Relaxed structures from a DFT study of Ir on Zr's site in ZrO2 (P42/nmc)

They can include metastable forms and reference structures, such as a clean host or a free molecule. Learned potentials proposed many of the starting structures, and made any amorphous part.

A periodic cell (IrO40Zr19, charge +3, atomic moments summing to 1.8 μB), relaxed in r2SCAN:
60
Lattice="3.6008 7.2017 -5.2272 3.6008 7.2017 5.2272 7.2017 -3.6008 -5.2272" pbc="T T T"
O 9.955 2.834 -8.07
O 8.043 4.482 -7.612
Zr 6.242 4.454 -6.63
Zr 9.857 4.469 -6.422
O 6.255 2.73 -5.458
O 6.237 6.198 -5.52
O 9.845 2.586 -5.441
O 9.824 6.367 -5.443
O 13.464 9.982 -5.443
O 7.969 0.886 -4.961
O 8.156 4.473 -5.011
O 8 8.109 -4.988
O 11.828 8.068 -4.97
Zr 4.479 6.23 -3.991
Zr 8.128 6.276 -3.995
Zr 8.132 9.949 -4.008
Zr 8.09 -0.903 -3.915
Zr 4.528 2.633 -3.934
Zr 8.092 2.686 -3.941
Zr 11.646 6.29 -3.865
Zr 11.72 9.908 -3.899
O 2.719 2.678 -2.931
O 6.323 6.55 -2.917
O 6.351 9.73 -2.872
O 9.875 9.829 -2.875
O 6.324 -1.046 -2.802
O 6.299 2.729 -2.835
O 9.836 2.668 -2.784
O 9.856 6.432 -2.799
O 4.555 4.569 -2.452
O 8.09 0.819 -2.387
O 4.535 0.858 -2.414
O 8.072 4.582 -2.417
O 11.761 8.162 -2.36
O 8.035 11.669 -2.431
O 8.081 8.142 -2.345
O 4.639 8.183 -2.129
Ir 6.408 8.109 -1.493
Zr 2.771 4.514 -1.382
Zr 2.695 0.897 -1.265
Zr 6.302 0.861 -1.322
Zr 6.308 4.412 -1.321
Zr 9.841 4.55 -1.31
Zr 6.249 11.78 -1.295
Zr 10.005 8.089 -1.234
O 6.078 6.609 -0.434
O 6.15 9.617 -0.368
O 6.325 2.636 -0.257
O 2.72 2.784 -0.275
O 9.901 6.265 -0.17
O 8.059 8.054 0.134
O 4.66 4.55 0.184
O 7.918 4.572 0.219
O 7.877 11.609 0.201
O 1 0.892 0.37
O 4.066 8.107 0.478
Zr 4.409 6.313 1.339
Zr 8.152 6.272 1.385
O 6.261 6.331 2.266
O 4.462 8.155 2.986

A periodic cell (IrO96Zr47, charge +3, atomic moments summing to 1.8 μB), relaxed in r2SCAN:
144
Lattice="0 -7.2017 10.4544 7.2017 -10.8025 0 7.2017 10.8025 0" pbc="T T T"
O 11.741 -2.665 0.248
O 4.526 4.548 0.237
O 4.526 -6.318 0.277
O 8.132 -6.274 0.252
O 4.521 -2.73 0.252
O 8.111 -2.681 0.287
O 4.508 0.911 0.301
O 8.093 0.908 0.265
O 11.744 0.909 0.259
O 8.109 4.494 0.272
O 8.118 8.089 0.257
O 0.962 0.915 0.361
Zr 4.566 2.769 1.238
Zr 8.105 -8.047 1.291
Zr 4.517 -4.53 1.307
Zr 8.104 -4.471 1.288
Zr 11.727 -4.457 1.281
Zr 0.901 -0.934 1.283
Zr 4.562 -0.943 1.25
Zr 8.123 -0.886 1.308
Zr 11.743 -0.87 1.32
Zr 8.132 2.695 1.313
Zr 11.735 2.683 1.331
Zr 8.114 6.282 1.297
O 9.917 -4.52 2.346
O 9.927 -0.917 2.335
O 2.757 -0.671 2.345
O 9.97 -8.261 2.356
O 6.348 -8.203 2.375
O 2.712 -4.456 2.386
O 6.316 -4.476 2.364
O 6.308 -0.804 2.38
O 13.554 -0.767 2.374
O 6.312 2.635 2.371
O 9.924 2.738 2.362
O 6.319 6.311 2.352
O 8.118 -6.347 2.849
O 0.925 -2.623 2.848
O 4.533 -6.301 2.887
O 8.096 -2.669 2.888
O 11.74 -2.673 2.866
O 4.494 -2.628 2.856
O 4.501 0.924 2.917
O 8.161 0.91 2.884
O 11.687 0.911 2.884
O 4.505 4.469 2.851
O 8.1 4.497 2.893
O 8.258 -9.856 3.079
Ir 2.818 0.916 3.752
Zr 2.718 -6.332 3.941
Zr 6.315 -6.267 3.929
Zr 9.902 -6.226 3.897
Zr 2.699 -2.779 3.914
Zr 6.309 -2.678 3.909
Zr 9.919 -2.663 3.917
Zr 13.518 -2.721 3.916
Zr 9.941 0.91 3.922
Zr 6.309 4.493 3.909
Zr 6.262 -9.894 4.035
Zr 6.433 0.906 3.994
O 9.736 -8.355 4.827
O 2.502 -0.607 4.811
O 9.883 -4.478 4.933
O 6.244 -11.778 4.979
O 6.232 -8.013 4.98
O 2.685 -4.515 4.959
O 6.265 -4.465 4.975
O 13.475 -4.518 4.969
O 6.287 -0.906 5.007
O 9.899 -0.874 4.978
O 6.274 2.722 4.998
O 9.906 2.683 4.994
O 4.433 0.9 5.382
O 4.552 -9.898 5.489
O 11.543 -6.365 5.472
O 4.449 -6.264 5.517
O 8.175 -6.315 5.471
O 0.984 -2.672 5.471
O 8.108 -2.695 5.493
O 11.653 -2.723 5.494
O 4.333 -2.616 5.471
O 8.049 0.912 5.498
O 8.11 4.507 5.517
O 7.706 -9.889 5.667
Zr 4.493 -8.075 6.547
Zr 0.906 -4.483 6.549
Zr 4.483 -4.47 6.548
Zr 8.102 -4.5 6.537
Zr 11.692 -4.519 6.532
Zr 8.133 -0.915 6.549
Zr 11.698 -0.922 6.534
Zr 8.015 -11.683 6.565
Zr 8.017 -8.102 6.572
Zr 11.759 -8.11 6.569
Zr 4.563 -0.885 6.583
Zr 8.132 2.726 6.571
O 9.892 -11.674 7.467
O 9.896 -8.112 7.477
O 6.26 -11.71 7.626
O 2.709 -8.072 7.604
O 6.263 -8.056 7.63
O 6.299 -4.475 7.572
O 9.9 -4.528 7.569
O 13.498 -4.513 7.575
O 2.694 -4.445 7.586
O 6.333 -0.889 7.605
O 9.914 -0.901 7.593
O 6.322 2.708 7.605
O 8.082 -13.479 8.1
O 4.498 -9.884 8.097
O 8.087 -6.298 8.108
O 11.718 -6.328 8.097
O 4.489 -6.243 8.131
O 8.121 -2.7 8.105
O 11.698 -2.731 8.104
O 4.517 -2.647 8.087
O 4.531 0.906 8.059
O 8.126 0.91 8.105
O 8.094 -9.889 8.16
O 0.916 -6.281 8.154
Zr 2.717 -9.918 9.146
Zr 9.912 -9.873 9.12
Zr 9.898 -6.285 9.125
Zr 2.695 -2.681 9.118
Zr 6.32 -2.687 9.143
Zr 6.291 -13.497 9.155
Zr 6.284 -9.908 9.16
Zr 2.713 -6.297 9.201
Zr 6.292 -6.293 9.161
Zr 13.507 -6.283 9.164
Zr 9.912 -2.711 9.158
Zr 6.336 0.911 9.158
O 9.925 -11.668 10.145
O 6.359 -15.293 10.214
O 6.316 -11.705 10.215
O 2.727 -8.126 10.215
O 6.283 -8.103 10.217
O 9.912 -8.083 10.152
O 13.573 -8.091 10.213
O 2.731 -4.455 10.202
O 6.29 -4.479 10.199
O 9.911 -4.513 10.197
O 6.329 -0.887 10.199
O 9.919 -0.916 10.213

A periodic cell (IrO40Zr19, charge +3, atomic moments summing to 1.8 μB), relaxed in r2SCAN:
60
Lattice="3.6008 7.2017 -5.2272 3.6008 7.2017 5.2272 7.2017 -3.6008 -5.2272" pbc="T T T"
O 9.934 2.84 -8.121
O 8.028 4.475 -7.628
Zr 6.243 4.494 -6.6
Zr 9.823 4.49 -6.532
O 6.254 2.739 -5.48
O 9.925 2.685 -5.481
O 6.255 6.256 -5.52
O 9.91 6.304 -5.455
O 13.452 9.978 -5.507
O 8.031 0.923 -5.03
O 4.337 4.474 -5.048
O 8.147 4.499 -5.035
O 8.042 8.102 -4.963
O 11.821 8.071 -5.012
Zr 8.098 -0.863 -3.97
Zr 8.092 2.712 -3.955
Zr 4.484 6.275 -4
Zr 8.082 6.282 -3.973
Zr 11.692 9.915 -3.955
Zr 8.096 9.953 -3.998
Zr 4.519 2.704 -3.938
Zr 11.655 6.318 -3.907
O 6.327 -1.038 -2.857
O 2.704 2.667 -2.938
O 9.877 2.659 -2.873
O 6.303 2.765 -2.874
O 6.283 6.404 -2.867
O 9.852 6.463 -2.859
O 6.3 9.829 -2.86
O 9.849 9.787 -2.893
O 4.503 4.534 -2.454
O 8.082 11.7 -2.452
O 4.548 0.874 -2.386
O 8.068 0.877 -2.425
O 8.114 4.548 -2.428
O 11.755 8.154 -2.398
O 4.632 8.125 -2.282
O 7.951 8.111 -2.276
Zr 6.31 4.442 -1.375
Zr 2.742 4.532 -1.374
Zr 6.274 11.787 -1.373
Zr 2.687 0.913 -1.341
Zr 6.311 0.864 -1.307
Zr 9.87 4.561 -1.31
Ir 6.29 8.113 -1.34
Zr 9.964 8.134 -1.305
O 6.28 6.455 -0.403
O 6.291 9.771 -0.398
O 6.333 2.651 -0.28
O 2.726 2.77 -0.29
O 9.872 6.323 -0.228
O 4.638 4.549 0.176
O 7.962 4.557 0.214
O 4.568 8.12 0.182
O 8.001 8.106 0.186
O 0.937 0.925 0.26
Zr 4.459 6.316 1.292
Zr 8.13 6.307 1.32
O 6.277 6.362 2.283
O 4.433 8.154 2.837

A periodic cell (IrO96Zr47, charge +5, atomic moments summing to 1.8 μB), relaxed in r2SCAN:
144
Lattice="0 -7.2017 10.4544 7.2017 -10.8025 0 7.2017 10.8025 0" pbc="T T T"
O 8.091 -2.71 0.142
O 4.513 -6.343 0.225
O 8.111 -6.295 0.209
O 4.509 -2.75 0.222
O 11.703 -2.709 0.19
O 8.078 0.872 0.214
O 11.728 0.884 0.204
O 4.503 4.506 0.195
O 8.096 4.465 0.223
O 8.109 8.063 0.214
O 4.5 0.884 0.276
O 0.937 0.884 0.375
Zr 8.089 -4.495 1.231
Zr 8.087 -0.919 1.243
Zr 4.523 2.731 1.232
Zr 8.088 -8.055 1.275
Zr 4.518 -4.565 1.296
Zr 11.726 -4.508 1.263
Zr 0.889 -0.969 1.282
Zr 4.515 -0.951 1.255
Zr 11.709 -0.906 1.263
Zr 8.093 2.659 1.263
Zr 11.702 2.667 1.271
Zr 8.093 6.25 1.26
O 6.301 -8.218 2.346
O 6.321 -4.542 2.341
O 9.896 -4.545 2.319
O 9.894 -0.941 2.291
O 6.286 -0.833 2.346
O 13.509 -0.808 2.347
O 6.281 2.595 2.343
O 9.897 2.701 2.323
O 6.316 6.312 2.333
O 9.943 -8.297 2.377
O 2.69 -4.494 2.36
O 2.729 -0.716 2.382
O 8.119 -6.39 2.811
O 4.518 -6.335 2.847
O 4.489 -2.689 2.808
O 8.083 -2.694 2.787
O 11.731 -2.687 2.818
O 0.919 -2.642 2.815
O 8.124 0.882 2.837
O 11.637 0.875 2.815
O 4.498 4.464 2.794
O 8.08 4.461 2.843
O 4.452 0.88 2.92
O 8.199 -9.903 3.159
Zr 9.907 -6.179 3.85
Zr 9.904 -2.641 3.836
Ir 2.763 0.89 3.796
Zr 6.163 -9.919 3.891
Zr 2.696 -6.402 3.874
Zr 6.312 -6.304 3.907
Zr 2.702 -2.876 3.87
Zr 6.306 -2.69 3.855
Zr 13.51 -2.732 3.898
Zr 6.384 0.883 3.944
Zr 9.876 0.886 3.883
Zr 6.295 4.453 3.873
O 9.59 -8.399 4.862
O 2.798 -4.634 4.933
O 13.418 -4.582 4.929
O 6.205 -4.449 4.929
O 10.003 -4.409 4.897
O 9.925 -0.889 4.947
O 2.374 -0.608 4.869
O 6.546 -11.673 4.966
O 6.549 -8.166 4.965
O 6.237 -0.921 4.977
O 9.927 2.646 4.974
O 6.236 2.685 4.981
O 4.611 -9.918 5.434
O 11.479 -6.406 5.431
O 8.18 -6.165 5.389
O 0.988 -2.872 5.399
O 8.098 -2.676 5.404
O 4.256 -2.624 5.44
O 4.348 0.886 5.355
O 8.05 0.886 5.444
O 4.635 -6.387 5.48
O 11.836 -2.65 5.452
O 8.1 4.439 5.462
Zr 4.489 -4.519 6.494
Zr 11.7 -4.513 6.473
Zr 8.097 -4.402 6.522
Zr 4.549 -0.918 6.55
Zr 8.123 -0.915 6.517
Zr 11.705 -0.913 6.539
Zr 8.13 2.672 6.548
Zr 8.05 -12.011 6.575
Zr 4.495 -8.125 6.556
Zr 11.756 -8.114 6.551
Zr 8.048 -7.821 6.575
Zr 0.905 -4.63 6.556
O 8.02 -9.915 6.656
O 9.901 -11.738 7.511
O 9.904 -8.09 7.507
O 6.309 -4.499 7.542
O 9.895 -4.544 7.527
O 13.505 -4.536 7.549
O 6.272 -11.767 7.625
O 2.713 -8.11 7.59
O 6.269 -8.058 7.624
O 2.694 -4.485 7.563
O 6.327 -0.913 7.572
O 9.915 -0.922 7.558
O 6.327 2.683 7.585
O 11.735 -6.329 8.05
O 4.529 -2.703 8.043
O 8.116 -2.709 8.047
O 4.548 0.886 8.015
O 8.086 -13.535 8.063
O 4.477 -9.925 8.064
O 8.082 -9.914 8.123
O 0.92 -6.317 8.132
O 4.471 -6.26 8.101
O 8.086 -6.298 8.065
O 11.682 -2.77 8.06
O 8.123 0.879 8.058
Zr 6.261 -13.534 9.13
Zr 2.685 -9.945 9.142
Zr 10.023 -9.91 9.137
Zr 6.263 -6.318 9.144
Zr 9.932 -6.312 9.092
Zr 2.732 -2.716 9.1
Zr 6.311 -2.72 9.114
Zr 9.906 -2.737 9.127
Zr 6.35 0.881 9.134
Zr 6.179 -9.935 9.193
Zr 2.712 -6.32 9.196
Zr 13.499 -6.315 9.151
O 9.925 -11.702 10.144
O 9.928 -8.111 10.137
O 6.346 -15.322 10.188
O 6.275 -11.733 10.207
O 2.714 -8.153 10.217
O 6.249 -8.128 10.204
O 13.545 -8.129 10.194
O 2.708 -4.489 10.2
O 6.279 -4.506 10.176
O 9.903 -4.536 10.162
O 6.309 -0.917 10.179
O 9.91 -0.942 10.186

A periodic cell (IrO40Zr19, charge +5, atomic moments summing to 1.8 μB), relaxed in r2SCAN:
60
Lattice="3.6008 7.2017 -5.2272 3.6008 7.2017 5.2272 7.2017 -3.6008 -5.2272" pbc="T T T"
O 9.996 2.859 -8.081
O 8.07 4.509 -7.644
Zr 6.272 4.394 -6.501
Zr 9.903 4.471 -6.471
O 9.935 2.662 -5.452
O 6.251 6.245 -5.52
O 13.486 9.929 -5.479
O 6.2 2.576 -5.377
O 9.874 6.237 -5.395
O 8.123 0.853 -5.084
O 8.067 4.422 -5.056
O 8.081 8.056 -5.076
O 11.503 8.151 -5.027
Zr 4.458 6.282 -4.106
Zr 8.212 9.938 -4.062
Zr 8.123 2.635 -3.958
Zr 8.13 6.252 -3.99
Zr 8.227 -0.87 -3.87
Zr 11.788 9.952 -3.857
Zr 4.591 2.811 -3.799
Zr 11.679 6.132 -3.757
O 9.925 2.686 -2.879
O 6.246 6.497 -2.928
O 6.405 -1.046 -2.783
O 2.763 2.596 -2.803
O 6.382 2.747 -2.787
O 9.907 6.398 -2.777
O 9.938 9.786 -2.81
O 6.417 9.806 -2.71
O 4.616 0.862 -2.596
O 8.2 11.695 -2.56
O 8.138 0.876 -2.459
O 4.554 4.512 -2.524
O 8.129 4.598 -2.434
O 11.871 8.113 -2.45
O 8.071 7.949 -2.336
O 4.668 8.179 -2.297
Ir 6.37 7.984 -1.509
Zr 6.444 11.859 -1.536
Zr 6.316 0.799 -1.358
Zr 2.768 0.886 -1.362
Zr 10.117 8.107 -1.381
Zr 6.375 4.393 -1.334
Zr 2.808 4.49 -1.31
Zr 9.834 4.637 -1.23
O 6.607 6.447 -0.422
O 6.286 2.625 -0.236
O 2.82 2.752 -0.173
O 9.622 6.472 -0.163
O 7.117 8.95 -0.168
O 5.446 10.833 0.011
O 4.697 4.585 0.113
O 8.04 11.643 0.07
O 0.851 0.992 0.247
O 8.039 4.464 0.208
O 4.605 8.08 0.172
Zr 4.515 6.326 1.29
Zr 8.165 6.163 1.434
O 6.313 6.422 2.298
O 4.447 8.119 2.873

A periodic cell (IrO96Zr47, charge +5, atomic moments summing to 1.8 μB), relaxed in r2SCAN:
144
Lattice="0 -7.2017 10.4544 7.2017 -10.8025 0 7.2017 10.8025 0" pbc="T T T"
O 11.743 -2.645 0.123
O 4.506 -6.312 0.239
O 8.166 -6.256 0.244
O 4.521 -2.717 0.25
O 8.112 -2.688 0.231
O 8.101 0.901 0.241
O 11.76 0.921 0.231
O 4.531 4.523 0.207
O 8.107 8.078 0.218
O 0.917 0.935 0.319
O 4.503 0.921 0.347
O 8.091 4.509 0.258
Zr 11.791 -4.442 1.205
Zr 0.861 -0.939 1.231
Zr 8.139 -8.029 1.304
Zr 4.501 -4.523 1.292
Zr 8.068 -4.453 1.298
Zr 4.562 -0.918 1.306
Zr 8.144 -0.905 1.277
Zr 11.743 -0.869 1.264
Zr 8.133 2.699 1.295
Zr 11.744 2.691 1.305
Zr 4.553 2.772 1.263
Zr 8.127 6.298 1.296
O 9.957 -4.469 2.292
O 9.947 -0.915 2.33
O 2.659 -0.644 2.327
O 9.935 2.72 2.349
O 6.353 6.376 2.335
O 6.358 -8.142 2.379
O 2.712 -4.482 2.396
O 6.275 -4.444 2.373
O 6.355 -0.834 2.383
O 13.539 -0.799 2.358
O 6.303 2.579 2.382
O 9.973 -8.186 2.549
O 4.51 -6.314 2.847
O 8.126 -6.252 2.833
O 11.754 -2.666 2.797
O 0.959 -2.604 2.838
O 8.203 0.902 2.836
O 4.603 4.533 2.758
O 8.098 -2.69 2.879
O 4.464 -2.584 2.854
O 11.719 0.922 2.857
O 8.086 4.457 2.882
O 8.209 -9.848 2.957
O 4.463 0.736 3.002
Zr 10.025 -6.065 3.71
Zr 9.944 -2.621 3.848
Ir 2.721 0.8 3.767
Zr 2.713 -6.368 3.894
Zr 6.296 -6.3 3.891
Zr 2.71 -2.834 3.941
Zr 6.271 -2.661 3.934
Zr 13.538 -2.692 3.872
Zr 6.47 0.914 3.876
Zr 9.963 0.901 3.908
Zr 6.264 -9.892 3.985
Zr 6.333 4.482 3.975
O 2.962 -0.764 4.836
O 13.565 -4.47 4.945
O 9.774 -4.407 4.93
O 6.348 -11.713 4.994
O 6.329 -8.121 5.015
O 2.634 -4.602 4.986
O 6.282 -4.491 4.963
O 9.91 -0.886 4.979
O 5.952 -0.737 5.006
O 6.106 2.61 5.026
O 9.893 2.674 4.995
O 10.685 -9.03 5.095
O 9.007 -7.096 5.255
O 8.228 -9.918 5.433
O 11.64 -6.248 5.394
O 11.713 -2.696 5.429
O 8.05 0.902 5.44
O 4.548 -9.911 5.469
O 4.511 -6.334 5.477
O 7.868 -6.21 5.497
O 4.405 -2.779 5.481
O 1.063 -2.65 5.472
O 7.913 -2.56 5.488
O 7.99 4.441 5.515
Zr 4.492 -8.112 6.545
Zr 11.713 -4.453 6.516
Zr 11.706 -0.917 6.536
Zr 8.044 -11.711 6.552
Zr 4.517 -4.575 6.556
Zr 0.931 -4.506 6.551
Zr 8.102 -4.313 6.564
Zr 4.546 -1.065 6.643
Zr 8.152 -0.834 6.583
Zr 8.155 2.69 6.57
Zr 8.012 -8.219 6.698
Zr 11.781 -7.924 6.665
O 9.878 -11.689 7.514
O 6.294 -11.691 7.606
O 2.717 -8.082 7.612
O 9.92 -8.141 7.571
O 6.31 -4.457 7.601
O 9.916 -4.525 7.553
O 13.493 -4.527 7.569
O 2.727 -4.436 7.607
O 6.368 -0.933 7.62
O 9.916 -0.911 7.596
O 6.367 2.762 7.639
O 6.223 -8.111 7.669
O 4.566 0.899 7.861
O 8.08 -13.507 8.082
O 4.487 -9.932 8.091
O 8.073 -9.879 8.083
O 8.087 -6.356 8.097
O 11.718 -6.329 8.072
O 0.958 -6.235 8.137
O 4.503 -6.25 8.141
O 8.153 -2.733 8.1
O 11.715 -2.707 8.065
O 4.522 -2.619 8.084
O 8.131 0.915 8.069
Zr 6.305 -13.496 9.141
Zr 9.953 -9.877 9.077
Zr 9.87 -6.295 9.128
Zr 2.682 -2.679 9.14
Zr 6.317 0.91 9.105
Zr 2.724 -9.907 9.165
Zr 6.253 -9.905 9.187
Zr 2.726 -6.278 9.217
Zr 6.315 -6.299 9.18
Zr 13.558 -6.26 9.168
Zr 6.336 -2.699 9.156
Zr 9.947 -2.709 9.168
O 9.965 -11.659 10.123
O 6.369 -15.262 10.217
O 6.318 -11.716 10.223
O 2.719 -8.116 10.223
O 6.272 -8.1 10.241
O 9.914 -8.09 10.167
O 13.567 -8.095 10.192
O 6.297 -4.49 10.223
O 9.897 -4.51 10.193
O 6.297 -0.878 10.185
O 9.923 -0.91 10.216
O 2.721 -4.462 10.272

A periodic cell (IrO40Zr19, charge +5, atomic moments summing to 1.8 μB), relaxed in r2SCAN:
60
Lattice="3.6008 7.2017 -5.2272 3.6008 7.2017 5.2272 7.2017 -3.6008 -5.2272" pbc="T T T"
O 10.003 2.84 -8.089
O 9.992 6.024 -8.049
O 7.994 4.376 -7.66
Zr 9.706 4.451 -6.45
O 6.225 2.705 -5.48
O 6.224 6.171 -5.539
O 9.736 6.338 -5.477
O 13.474 9.947 -5.471
O 9.882 2.6 -5.442
O 8.051 0.922 -5.084
O 11.84 7.983 -5.091
O 8.096 4.434 -5.049
O 7.9 8.095 -4.843
O 4.9 0.831 -4.37
Zr 8.054 -0.843 -4.052
Zr 4.476 6.207 -4.093
Zr 8.136 9.98 -4.083
Zr 8.101 2.669 -3.972
Zr 8.142 6.233 -4.02
Zr 4.575 2.768 -3.91
Zr 11.724 6.287 -3.851
Zr 11.73 9.854 -3.929
O 6.271 6.626 -2.975
O 6.291 9.523 -2.973
O 2.769 2.673 -2.915
O 9.909 6.44 -2.852
O 9.85 9.741 -2.894
O 6.367 2.704 -2.785
O 9.84 2.683 -2.793
O 8.146 0.759 -2.508
O 4.626 4.561 -2.545
O 8.081 4.641 -2.461
O 11.85 8.165 -2.469
O 7.971 11.573 -2.542
O 4.533 0.75 -2.209
O 8.119 8.047 -1.924
O 4.601 8.076 -1.665
Ir 6.361 8.074 -1.613
Zr 6.425 0.803 -1.354
Zr 2.852 4.55 -1.419
Zr 9.766 11.631 -1.438
Zr 6.364 4.357 -1.323
Zr 9.849 4.559 -1.346
Zr 10.142 8.119 -1.322
Zr 6.265 11.786 -1.335
Zr 2.674 0.893 -1.207
O 6.42 6.659 -0.369
O 6.409 9.505 -0.371
O 2.747 2.82 -0.291
O 6.314 2.575 -0.245
O 9.923 6.282 -0.242
O 4.713 4.593 0.087
O 7.916 11.625 0.078
O 7.983 4.478 0.161
O 0.989 0.897 0.349
O 4.113 8.122 0.449
Zr 4.422 6.307 1.33
Zr 8.125 6.118 1.402
O 6.24 6.21 2.282
O 4.483 8.122 2.931

A periodic cell (IrO40Zr19, charge +4, atomic moments summing to 2.7 μB), relaxed in r2SCAN:
60
Lattice="3.6008 7.2017 -5.2272 3.6008 7.2017 5.2272 7.2017 -3.6008 -5.2272" pbc="T T T"
O 9.974 2.867 -8.021
O 8.034 4.501 -7.568
Zr 6.243 4.512 -6.501
Zr 9.809 4.54 -6.504
O 6.2 2.744 -5.403
O 9.98 2.768 -5.39
O 6.249 6.29 -5.392
O 9.957 6.28 -5.359
O 13.466 10.002 -5.426
O 8.04 0.997 -5.05
O 4.338 4.511 -5
O 8.118 4.525 -4.99
O 11.854 8.068 -4.978
O 8.085 8.101 -4.949
Zr 7.962 -0.803 -3.968
Zr 4.494 6.309 -3.964
Zr 8.253 9.951 -3.99
Zr 4.546 2.743 -3.874
Zr 8.098 2.734 -3.893
Zr 8.061 6.317 -3.896
Zr 11.747 9.907 -3.914
Zr 11.629 6.347 -3.824
O 2.704 2.618 -2.994
O 6.279 -1.014 -2.766
O 9.874 2.672 -2.798
O 6.321 2.763 -2.801
O 9.825 6.514 -2.772
O 9.922 9.812 -2.806
O 6.268 6.401 -2.696
O 8.055 0.869 -2.388
O 4.507 4.516 -2.424
O 8.119 4.567 -2.386
O 11.788 8.15 -2.379
O 8.117 11.708 -2.393
O 4.561 0.889 -2.349
O 7.86 8.246 -2.289
O 4.749 8.299 -2.256
Zr 2.688 0.885 -1.351
Zr 6.32 0.848 -1.25
Zr 6.316 4.425 -1.334
Zr 2.767 4.648 -1.307
Zr 9.979 8.191 -1.299
Zr 6.278 11.866 -1.344
Zr 9.858 4.609 -1.229
Ir 6.298 8.006 -1.185
O 6.343 9.797 -0.762
O 2.722 2.773 -0.422
O 6.332 6.342 -0.257
O 6.37 2.65 -0.205
O 9.826 6.404 -0.153
O 4.642 4.563 0.194
O 0.879 0.962 0.301
O 8.022 4.545 0.269
O 4.766 8.122 0.273
O 7.856 8.118 0.253
Zr 4.467 6.305 1.369
Zr 8.082 6.313 1.38
O 2.711 3.042 1.758
O 6.269 6.382 2.415
O 4.401 8.171 2.883

A periodic cell (IrO96Zr47, charge +7, atomic moments summing to 1.8 μB), relaxed in r2SCAN:
144
Lattice="0 -7.2017 10.4544 7.2017 -10.8025 0 7.2017 10.8025 0" pbc="T T T"
O 4.533 -6.342 0.248
O 8.107 -6.226 0.174
O 4.499 -2.754 0.194
O 8.071 -2.678 0.185
O 11.735 -2.678 0.182
O 8.051 0.902 0.219
O 11.77 0.892 0.221
O 4.463 4.532 0.194
O 8.084 4.459 0.228
O 8.082 7.999 0.181
O 4.451 0.889 0.317
O 0.918 0.889 0.375
Zr 8.041 -7.997 1.168
Zr 11.726 -4.466 1.208
Zr 0.812 -1.026 1.158
Zr 4.585 -0.989 1.206
Zr 4.563 2.762 1.231
Zr 4.519 -4.545 1.264
Zr 8.069 -4.437 1.257
Zr 8.118 -0.906 1.256
Zr 11.729 -0.9 1.268
Zr 8.139 2.677 1.288
Zr 11.735 2.665 1.307
Zr 8.086 6.222 1.298
O 9.925 -4.463 2.32
O 9.915 -0.957 2.29
O 2.591 2.225 2.341
O 6.403 -8.351 2.399
O 2.732 -4.547 2.404
O 6.283 -4.442 2.364
O 6.312 -0.819 2.369
O 13.588 -0.67 2.387
O 2.611 -0.339 2.373
O 6.35 2.684 2.355
O 9.915 2.744 2.359
O 6.273 6.259 2.354
O 8.131 -6.355 2.785
O 8.082 -2.673 2.835
O 0.959 -2.627 2.772
O 4.407 -2.56 2.784
O 11.791 -2.606 2.823
O 8.193 0.894 2.818
O 11.598 0.899 2.824
O 4.411 4.344 2.807
O 4.592 -6.403 2.867
O 8.096 4.504 2.886
O 4.649 1.065 2.956
Zr 9.937 -2.608 3.819
Ir 3.017 1.052 3.822
Zr 2.74 -6.405 3.873
Zr 9.883 -6.061 3.88
Zr 2.693 -2.967 3.914
Zr 6.285 -2.702 3.89
Zr 13.548 -2.69 3.925
Zr 6.52 0.875 3.931
Zr 6.274 4.478 3.914
Zr 6.064 -9.905 3.952
Zr 6.347 -6.327 3.958
Zr 9.893 0.914 3.953
O 8.277 -9.825 4.19
O 2.89 -0.773 4.424
O 10.148 -8.093 4.71
O 6.313 -4.514 4.949
O 13.556 -4.47 4.949
O 9.867 -4.354 4.949
O 6.402 -11.689 5.03
O 2.662 -4.67 5.011
O 6.143 -0.854 4.995
O 9.893 -0.888 4.974
O 6.098 2.617 4.976
O 9.9 2.681 5.031
O 6.39 -8.127 5.051
O 4.522 -9.905 5.441
O 8.223 -6.294 5.439
O 11.639 -6.22 5.439
O 4.366 -2.753 5.425
O 1.062 -2.704 5.424
O 11.76 -2.663 5.443
O 8.068 0.906 5.449
O 4.561 -6.342 5.499
O 7.972 -2.639 5.45
O 4.127 0.875 5.473
O 7.947 4.417 5.509
O 8.28 -9.905 5.607
Zr 0.88 -4.572 6.537
Zr 8.074 -4.428 6.511
Zr 11.689 -4.435 6.529
Zr 8.109 -0.908 6.549
Zr 11.653 -0.916 6.546
Zr 7.964 -11.849 6.629
Zr 4.442 -8.094 6.59
Zr 11.733 -8.002 6.553
Zr 4.464 -4.557 6.562
Zr 4.571 -1.011 6.563
Zr 8.11 2.692 6.609
Zr 7.968 -7.959 6.651
O 9.876 -11.719 7.363
O 9.867 -8.109 7.452
O 9.881 -4.554 7.561
O 6.284 -4.52 7.583
O 13.475 -4.525 7.59
O 2.676 -4.445 7.605
O 6.328 -0.924 7.612
O 9.88 -0.911 7.597
O 6.307 2.724 7.615
O 6.214 -11.733 7.655
O 2.679 -8.094 7.665
O 6.223 -8.066 7.671
O 8.039 -9.916 8.007
O 4.508 -2.659 8.047
O 4.517 0.882 7.978
O 8.046 -13.477 8.051
O 4.465 -9.909 8.057
O 11.694 -6.359 8.07
O 0.911 -6.275 8.15
O 4.44 -6.271 8.137
O 8.055 -6.337 8.084
O 8.106 -2.737 8.062
O 11.659 -2.73 8.071
O 8.095 0.895 8.062
Zr 9.887 -9.873 9.02
Zr 6.25 -13.494 9.145
Zr 2.679 -9.961 9.146
Zr 6.259 -9.926 9.132
Zr 9.888 -6.288 9.107
Zr 13.481 -6.307 9.144
Zr 2.687 -2.697 9.098
Zr 6.301 -2.71 9.126
Zr 6.288 0.854 9.107
Zr 6.254 -6.293 9.168
Zr 9.884 -2.739 9.152
Zr 2.678 -6.312 9.25
O 9.91 -11.652 10.066
O 9.905 -8.101 10.115
O 6.359 -15.29 10.22
O 6.286 -11.706 10.219
O 6.218 -8.118 10.231
O 13.571 -8.141 10.204
O 2.675 -4.455 10.245
O 6.203 -4.492 10.213
O 9.927 -4.536 10.21
O 9.912 -0.955 10.22
O 6.285 -0.93 10.196
O 2.681 -8.17 10.301
